Relaxed structures: Ta3VW4

Films of Ta3VW4 with (110) faces were cut to different thicknesses. Each has the bulk's composition, and bare surfaces. The in-plane lattice was held at the bulk's, and all atoms relaxed.

Ta3VW4 (P4/mmm), relaxed in PBEsol:
{"group": "P4/mmm", "cell": {"a": 3.176, "c": 12.657}, "sites": [["Ta", "1a", 0, 0, 0], ["Ta", "2g", 0, 0, 0.2548], ["V", "1b", 0, 0, 0.5], ["W", "2h", 0.5, 0.5, 0.1279], ["W", "2h", 0.5, 0.5, 0.3832]]}

The (110) surface of Ta3VW4 (P4/mmm), 4.5 Å film, relaxed in r2SCAN:
16
Lattice="12.729 0 0 0 4.5161 0 0 0 15.2455" pbc="T T F"
Ta 0 2.258 6.539
Ta 3.206 2.258 6.521
Ta 9.523 2.258 6.521
W 1.617 0 6.574
W 4.863 0 6.644
W 7.866 0 6.644
W 11.112 0 6.574
V 6.365 2.258 6.649
V 6.365 0 8.597
W 4.863 2.258 8.601
W 7.866 2.258 8.601
Ta 0 0 8.707
Ta 3.206 0 8.724
Ta 9.523 0 8.724
W 1.617 2.258 8.672
W 11.112 2.258 8.672

The (110) surface of Ta3VW4 (P4/mmm), 4.5 Å film, relaxed in PBEsol:
16
Lattice="12.6568 0 0 0 4.491 0 0 0 15.2455" pbc="T T F"
Ta 0 2.245 6.523
Ta 3.195 2.245 6.519
Ta 9.461 2.245 6.519
W 1.606 0 6.596
W 4.832 0 6.645
W 7.824 0 6.645
W 11.05 0 6.596
V 6.328 2.245 6.655
V 6.328 0 8.59
W 1.606 2.245 8.649
W 4.832 2.245 8.601
W 7.824 2.245 8.601
W 11.05 2.245 8.649
Ta 0 0 8.723
Ta 3.195 0 8.727
Ta 9.461 0 8.727

The (110) surface of Ta3VW4 (P4/mmm), 6.7 Å film, relaxed in r2SCAN:
24
Lattice="12.729 0 0 0 4.5161 0 0 0 17.4911" pbc="T T F"
W 1.627 0 6.513
W 11.102 0 6.513
Ta 0 2.258 6.492
Ta 3.238 2.258 6.489
Ta 9.491 2.258 6.489
W 4.894 0 6.577
W 7.835 0 6.577
V 6.365 2.258 6.651
Ta 0 0 8.746
Ta 3.218 0 8.746
V 6.365 0 8.746
Ta 9.511 0 8.746
W 1.619 2.258 8.746
W 4.843 2.258 8.746
W 7.886 2.258 8.746
W 11.11 2.258 8.746
V 6.365 2.258 10.841
W 4.894 0 10.914
W 7.835 0 10.914
W 1.627 0 10.978
W 11.102 0 10.978
Ta 0 2.258 10.999
Ta 3.238 2.258 11.002
Ta 9.491 2.258 11.002

The (110) surface of Ta3VW4 (P4/mmm), 6.7 Å film, relaxed in PBEsol:
24
Lattice="12.6568 0 0 0 4.491 0 0 0 17.4911" pbc="T T F"
W 1.617 0 6.532
W 11.04 0 6.532
Ta 0 2.245 6.503
Ta 3.221 2.245 6.5
Ta 9.436 2.245 6.5
W 4.866 0 6.592
W 7.791 0 6.592
V 6.328 2.245 6.67
Ta 0 0 8.746
Ta 3.2 0 8.746
V 6.328 0 8.746
Ta 9.456 0 8.746
W 1.61 2.245 8.746
W 4.814 2.245 8.746
W 7.842 2.245 8.746
W 11.047 2.245 8.746
V 6.328 2.245 10.821
W 4.866 0 10.899
W 7.791 0 10.899
W 1.617 0 10.959
W 11.04 0 10.959
Ta 0 2.245 10.988
Ta 3.221 2.245 10.991
Ta 9.436 2.245 10.991

The (110) surface of Ta3VW4 (P4/mmm), 9.0 Å film, relaxed in r2SCAN:
32
Lattice="12.729 0 0 0 4.5161 0 0 0 19.7366" pbc="T T F"
W 1.623 0 6.509
W 11.106 0 6.509
Ta 0 2.258 6.484
Ta 3.237 2.258 6.499
Ta 9.492 2.258 6.499
W 4.895 0 6.608
W 7.834 0 6.608
V 6.365 2.258 6.701
Ta 0 0 8.715
Ta 3.216 0 8.731
Ta 9.513 0 8.731
W 1.614 2.258 8.713
W 4.848 2.258 8.75
W 7.881 2.258 8.75
W 11.115 2.258 8.713
V 6.365 0 8.761
W 1.614 0 11.023
W 4.848 0 10.987
W 7.881 0 10.987
W 11.115 0 11.023
Ta 0 2.258 11.022
Ta 3.216 2.258 11.005
V 6.365 2.258 10.976
Ta 9.513 2.258 11.005
V 6.365 0 13.036
W 4.895 2.258 13.129
W 7.834 2.258 13.129
Ta 3.237 0 13.238
Ta 9.492 0 13.238
W 1.623 2.258 13.227
W 11.106 2.258 13.227
Ta 0 0 13.253

The (110) surface of Ta3VW4 (P4/mmm), 9.0 Å film, relaxed in PBEsol:
32
Lattice="12.6568 0 0 0 4.491 0 0 0 19.7366" pbc="T T F"
W 1.613 0 6.532
W 11.044 0 6.532
Ta 0 2.245 6.498
Ta 3.222 2.245 6.515
Ta 9.434 2.245 6.515
W 4.866 0 6.625
W 7.791 0 6.625
V 6.328 2.245 6.72
Ta 0 0 8.721
Ta 3.199 0 8.737
Ta 9.458 0 8.737
W 1.605 2.245 8.719
W 11.052 2.245 8.719
V 6.328 0 8.764
W 4.819 2.245 8.757
W 7.837 2.245 8.757
W 1.605 0 11.018
W 4.819 0 10.979
W 7.837 0 10.979
W 11.052 0 11.018
Ta 0 2.245 11.015
Ta 3.199 2.245 10.999
V 6.328 2.245 10.973
Ta 9.458 2.245 10.999
V 6.328 0 13.016
W 4.866 2.245 13.112
W 7.791 2.245 13.112
Ta 0 0 13.239
Ta 3.222 0 13.222
Ta 9.434 0 13.222
W 1.613 2.245 13.205
W 11.044 2.245 13.205

The (110) surface of Ta3VW4 (P4/mmm), 11.2 Å film, relaxed in r2SCAN:
40
Lattice="12.729 0 0 0 4.5161 0 0 0 21.9822" pbc="T T F"
W 1.629 0 6.487
W 11.1 0 6.487
Ta 0 2.258 6.467
Ta 3.241 2.258 6.493
Ta 9.488 2.258 6.493
W 4.899 0 6.597
W 7.83 0 6.597
V 6.365 2.258 6.717
Ta 0 0 8.702
Ta 3.221 0 8.728
Ta 9.508 0 8.728
W 1.615 2.258 8.694
W 11.114 2.258 8.694
V 6.365 0 8.783
W 4.851 2.258 8.755
W 7.878 2.258 8.755
W 1.615 0 10.991
W 4.864 0 10.991
W 7.865 0 10.991
W 11.114 0 10.991
Ta 0 2.258 10.991
Ta 3.22 2.258 10.991
V 6.365 2.258 10.991
Ta 9.509 2.258 10.991
V 6.365 0 13.199
W 4.851 2.258 13.227
W 7.878 2.258 13.227
Ta 0 0 13.28
Ta 3.221 0 13.254
Ta 9.508 0 13.254
W 1.615 2.258 13.289
W 11.114 2.258 13.289
V 6.365 2.258 15.265
W 4.899 0 15.385
W 7.83 0 15.385
W 1.629 0 15.495
W 11.1 0 15.495
Ta 0 2.258 15.515
Ta 3.241 2.258 15.489
Ta 9.488 2.258 15.489

The (110) surface of Ta3VW4 (P4/mmm), 11.2 Å film, relaxed in PBEsol:
40
Lattice="12.6568 0 0 0 4.491 0 0 0 21.9822" pbc="T T F"
W 1.617 0 6.517
W 11.04 0 6.517
Ta 0 2.245 6.484
Ta 3.223 2.245 6.514
Ta 9.434 2.245 6.514
W 4.869 0 6.627
W 7.787 0 6.627
V 6.328 2.245 6.741
Ta 0 0 8.714
Ta 3.202 0 8.741
Ta 9.454 0 8.741
W 1.606 2.245 8.706
W 11.051 2.245 8.706
V 6.328 0 8.795
W 4.822 2.245 8.768
W 7.834 2.245 8.768
W 1.604 0 10.991
W 4.834 0 10.991
W 7.822 0 10.991
W 11.052 0 10.991
Ta 0 2.245 10.991
Ta 3.203 2.245 10.991
V 6.328 2.245 10.991
Ta 9.454 2.245 10.991
Ta 3.202 0 13.241
V 6.328 0 13.187
Ta 9.454 0 13.241
W 4.822 2.245 13.214
W 7.834 2.245 13.214
Ta 0 0 13.268
W 1.606 2.245 13.276
W 11.051 2.245 13.276
V 6.328 2.245 15.241
W 4.869 0 15.355
W 7.787 0 15.355
W 1.617 0 15.465
W 11.04 0 15.465
Ta 0 2.245 15.498
Ta 3.223 2.245 15.468
Ta 9.434 2.245 15.468
